Computed properties of HfMnPd6 (P63/mmc)

The starting structure is a calculated one, made by putting other elements into a structure from the Materials Project or the Crystallography Open Database and relaxing it with the learned potential PET-OMat.

Method
PBEsol: plane-wave DFT (our DFT code), gave the structure
PET-OMat-S: machine-learned potential, relaxed for itself
MGGAC: meta-GGA DFT (VASP), at the PBEsol geometry

Computing times, on virtual CPUs of a shared AMD EPYC server
Method | k-points | One run
PBEsol (our DFT code) | 7×7×4 | 73 s on 2 CPUs
r2SCAN (VASP) | 7×7×4 | not given
MGGAC (VASP) | 7×7×4 | not given
PET-OMat-S | n/a | under 1 s on 1 CPU
PBEsol+DMFT (w2dynamics) | 8×8×4 | not given
One run is the wall time to compute the 16-atom cell from scratch, at fixed geometry with those k-points, plus any analysis of its bands, orbitals and charges, which differs between methods. DMFT's k-points and times are for primitive cells, which can have fewer atoms, and one run covers its bands and all the iterations of its loop.

The formation energy's elemental references include antiferromagnetic fcc Mn. MGGAC is a meta-GGA whose exchange comes from a model hole and depends on the kinetic energy density alone. The density of states is a broadened average over interpolated bands, and can be 20% or more from the value at the Fermi level itself. Bulk HfMnPd6 was computed with parallel spins. At its relaxed geometry under PBEsol, one antiparallel start ends about 85 meV per magnetic atom higher, and no other order was tried.

Structure
data_HfMnPd6
_symmetry_space_group_name_H-M 'P63/mmc'
_symmetry_Int_Tables_number 194
_cell_length_a 5.543
_cell_length_b 5.543
_cell_length_c 8.988
_cell_angle_alpha 90
_cell_angle_beta 90
_cell_angle_gamma 120
loop_
_atom_site_label
_atom_site_fract_x
_atom_site_fract_y
_atom_site_fract_z
Mn1 0.3333 0.6667 0.25
Pd1 0 0.5 0
Pd2 0.3369 0.1684 0.25
Hf1 0 0 0

Stability
At 0 K, PBEsol finds no imaginary vibration at the zone centre.

Properties
Property | Method and value
Formation energy (eV/atom) | PBEsol gives −0.522, PET-OMat-S gives −0.554
Bulk modulus (GPa) | PBEsol gives 189, PET-OMat-S gives 186
Density of states within 0.4 eV of E_F (states/eV per atom) | PBEsol gives 0.68, MGGAC gives 0.62
Shear modulus (GPa) | PBEsol gives 74, PET-OMat-S gives 58